Relaxed structures: BeZnTe2

Biaxial strain was applied to BeZnTe2 in the (0001) plane. Positive strain is tensile. Indices refer to the conventional cell of the ordered crystal (R3m). On the cubic axes of the simpler crystal in which Be and Zn aren't told apart, (0001) is of the type {111}. The atoms and the rest of the lattice relaxed, so that the only stress is the imposed one.

BeZnTe2 (R3m), relaxed in PBEsol+D3(BJ) (GPAW):
{"group": "R3m", "cell": {"a": 4.074, "c": 20.039}, "sites": [["Be", "3a", 0, 0, 0.5017], ["Te", "3a", 0, 0, 0.382], ["Te", "3a", 0, 0, 0.8712], ["Zn", "3a", 0, 0, 0.9997]]}

BeZnTe2 (R3m), relaxed in mBEEF (VASP):
{"group": "R3m", "cell": {"a": 4.161, "c": 20.493}, "sites": [["Be", "3a", 0, 0, 0.5012], ["Te", "3a", 0, 0, 0.3823], ["Te", "3a", 0, 0, 0.8712], ["Zn", "3a", 0, 0, 0.9999]]}

BeZnTe2 (R3m), -1.2% biaxial strain in the (0001) plane, relaxed in r2SCAN (VASP):
{"group": "R3m", "cell": {"a": 4.116, "c": 20.578}, "sites": [["Be", "3a", 0, 0, 0.499], ["Te", "3a", 0, 0, 0.1282], ["Te", "3a", 0, 0, 0.6178], ["Zn", "3a", 0, 0, 0.0004]]}

BeZnTe2 (R3m), -1.2% biaxial strain in the (0001) plane, relaxed in PBEsol (Quantum ESPRESSO):
{"group": "R3m", "cell": {"a": 4.08, "c": 20.431}, "sites": [["Be", "3a", 0, 0, 0.4988], ["Te", "3a", 0, 0, 0.1285], ["Te", "3a", 0, 0, 0.6173], ["Zn", "3a", 0, 0, 0.0008]]}

BeZnTe2 (R3m), -1.2% biaxial strain in the (0001) plane, relaxed in PBEsol+D3(BJ) (GPAW):
{"group": "R3m", "cell": {"a": 4.025, "c": 20.175}, "sites": [["Be", "3a", 0, 0, 0.5014], ["Te", "3a", 0, 0, 0.3827], ["Te", "3a", 0, 0, 0.8716], ["Zn", "3a", 0, 0, 0.999]]}

BeZnTe2 (R3m), -1.2% biaxial strain in the (0001) plane, relaxed in mBEEF (VASP):
{"group": "R3m", "cell": {"a": 4.111, "c": 20.575}, "sites": [["Be", "3a", 0, 0, 0.4989], ["Te", "3a", 0, 0, 0.1285], ["Te", "3a", 0, 0, 0.6173], ["Zn", "3a", 0, 0, 0.0007]]}

BeZnTe2 (R3m), +1.2% biaxial strain in the (0001) plane, relaxed in r2SCAN (VASP):
{"group": "R3m", "cell": {"a": 4.216, "c": 20.34}, "sites": [["Be", "3a", 0, 0, 0.4987], ["Te", "3a", 0, 0, 0.1288], ["Te", "3a", 0, 0, 0.6188], ["Zn", "3a", 0, 0, 0.9991]]}

BeZnTe2 (R3m), +1.2% biaxial strain in the (0001) plane, relaxed in PBEsol (Quantum ESPRESSO):
{"group": "R3m", "cell": {"a": 4.179, "c": 20.169}, "sites": [["Be", "3a", 0, 0, 0.4983], ["Te", "3a", 0, 0, 0.1292], ["Te", "3a", 0, 0, 0.6185], ["Zn", "3a", 0, 0, 0.9994]]}

BeZnTe2 (R3m), +1.2% biaxial strain in the (0001) plane, relaxed in PBEsol+D3(BJ) (GPAW):
{"group": "R3m", "cell": {"a": 4.123, "c": 19.906}, "sites": [["Be", "3a", 0, 0, 0.502], ["Te", "3a", 0, 0, 0.3814], ["Te", "3a", 0, 0, 0.8708], ["Zn", "3a", 0, 0, 0.0005]]}

BeZnTe2 (R3m), +1.2% biaxial strain in the (0001) plane, relaxed in mBEEF (VASP):
{"group": "R3m", "cell": {"a": 4.211, "c": 20.402}, "sites": [["Be", "3a", 0, 0, 0.4985], ["Te", "3a", 0, 0, 0.129], ["Te", "3a", 0, 0, 0.6179], ["Zn", "3a", 0, 0, 0]]}

BeZnTe2 (R3m), +2.4% biaxial strain in the (0001) plane, relaxed in r2SCAN (VASP):
{"group": "R3m", "cell": {"a": 4.266, "c": 20.225}, "sites": [["Be", "3a", 0, 0, 0.4985], ["Te", "3a", 0, 0, 0.129], ["Te", "3a", 0, 0, 0.6193], ["Zn", "3a", 0, 0, 0.9985]]}

BeZnTe2 (R3m), +2.4% biaxial strain in the (0001) plane, relaxed in PBEsol (Quantum ESPRESSO):
{"group": "R3m", "cell": {"a": 4.229, "c": 20.045}, "sites": [["Be", "3a", 0, 0, 0.4981], ["Te", "3a", 0, 0, 0.1295], ["Te", "3a", 0, 0, 0.6191], ["Zn", "3a", 0, 0, 0.9987]]}

BeZnTe2 (R3m), +2.4% biaxial strain in the (0001) plane, relaxed in PBEsol+D3(BJ) (GPAW):
{"group": "R3m", "cell": {"a": 4.172, "c": 19.777}, "sites": [["Be", "3a", 0, 0, 0.5022], ["Te", "3a", 0, 0, 0.3808], ["Te", "3a", 0, 0, 0.8704], ["Zn", "3a", 0, 0, 0.0012]]}

BeZnTe2 (R3m), +2.4% biaxial strain in the (0001) plane, relaxed in mBEEF (VASP):
{"group": "R3m", "cell": {"a": 4.261, "c": 20.292}, "sites": [["Be", "3a", 0, 0, 0.5007], ["Te", "3a", 0, 0, 0.381], ["Te", "3a", 0, 0, 0.8706], ["Zn", "3a", 0, 0, 0.0023]]}

BeZnTe2 (R3m), +2.4% biaxial strain in the (0001) plane, other dimensions held, relaxed in r2SCAN (VASP):
{"group": "R3m", "cell": {"a": 4.266, "c": 20.455}, "sites": [["Be", "3a", 0, 0, 0.4988], ["Te", "3a", 0, 0, 0.1287], ["Te", "3a", 0, 0, 0.619], ["Zn", "3a", 0, 0, 0.9988]]}

BeZnTe2 (R3m), +2.4% biaxial strain in the (0001) plane, other dimensions held, relaxed in PBEsol (Quantum ESPRESSO):
{"group": "R3m", "cell": {"a": 4.229, "c": 20.298}, "sites": [["Be", "3a", 0, 0, 0.4985], ["Te", "3a", 0, 0, 0.1291], ["Te", "3a", 0, 0, 0.6188], ["Zn", "3a", 0, 0, 0.999]]}

BeZnTe2 (R3m), +2.4% biaxial strain in the (0001) plane, other dimensions held, relaxed in PBEsol+D3(BJ) (GPAW):
{"group": "R3m", "cell": {"a": 4.172, "c": 20.041}, "sites": [["Be", "3a", 0, 0, 0.5018], ["Te", "3a", 0, 0, 0.3811], ["Te", "3a", 0, 0, 0.8709], ["Zn", "3a", 0, 0, 0.0008]]}

BeZnTe2 (R3m), +2.4% biaxial strain in the (0001) plane, other dimensions held, relaxed in mBEEF (VASP):
{"group": "R3m", "cell": {"a": 4.261, "c": 20.493}, "sites": [["Be", "3a", 0, 0, 0.5003], ["Te", "3a", 0, 0, 0.3813], ["Te", "3a", 0, 0, 0.8707], ["Zn", "3a", 0, 0, 0.0023]]}
